Computed properties of LiGeBiTe3 (P3m1)

The starting structure is a calculated one, made by putting other elements into a structure from the Materials Project or the Crystallography Open Database and relaxing it with the learned potential PET-OMat.

HSE06: hybrid DFT (VASP), gave the structure
r2SCAN: meta-GGA DFT (VASP), relaxed for itself
PET-OMat-S: machine-learned potential, relaxed for itself
LAK: meta-GGA DFT (VASP), at the HSE06 geometry

Computing times, on virtual CPUs of a shared AMD EPYC server
Method | k-points | One run
HSE06 (VASP) | 5×5×2 | 8.2 min on 8 CPUs
r2SCAN (VASP) | 6×6×2 | 1.8 min on 1 CPU
LAK (VASP) | 6×6×2 | 76 s on 1 CPU
PET-OMat-S | n/a | under 1 s on 1 CPU
One run is the wall time to compute the 6-atom cell from scratch, at fixed geometry with those k-points, plus any analysis of its bands, orbitals and charges, which differs between methods. Semilocal runs correct the energies, forces and stresses of HSE06 (VASP) for a coarse k-mesh, and a single run's time leaves them out.

Spin-orbit coupling is left out of the properties listed below, though the crystal holds Bi and Te. The HSE06 k-mesh is coarse, which can put its gap about 0.05 eV off.

The crystal is trigonal (P3m1). Its primitive cell in POSCAR format:
LiGeBiTe3
1.0
4.3034 0 0
-2.1517 3.7269 0
0 0 10.7164
Li Ge Te Bi
1 1 3 1
Direct
0 0 0.0044
0.6667 0.3333 0.6924
0 0 0.5069
0.3333 0.6667 0.8293
0.6667 0.3333 0.1545
0.3333 0.6667 0.3335

Li has 6 Te at 2.96 to 3.11 Å; Ge has 6 Te at 2.89 to 3.18 Å; Bi has 6 Te at 3.10 to 3.14 Å.

Property | Method and value
Band gap (eV) | HSE06 gives 1.31, r2SCAN gives 1.10, LAK gives 1.10
Formation energy (eV/atom) | HSE06 gives −0.390, r2SCAN gives −0.398, PET-OMat-S gives −0.371
Volume per atom (Å³) | HSE06 gives 28.65, r2SCAN gives 29.03, PET-OMat-S gives 29.35
Bulk modulus (GPa) | PET-OMat-S gives 30
Harmonic-mean electron mass (m_e) | r2SCAN gives 0.249
Harmonic-mean hole mass (m_e) | r2SCAN gives 0.37, LAK gives 0.37
Shear modulus (GPa) | PET-OMat-S gives 17
Debye temperature from elasticity (K) | PET-OMat-S gives 173

In HSE06 the gap is indirect.

At 0 K, PBEsol in the program GPAW finds no imaginary vibration at the zone centre.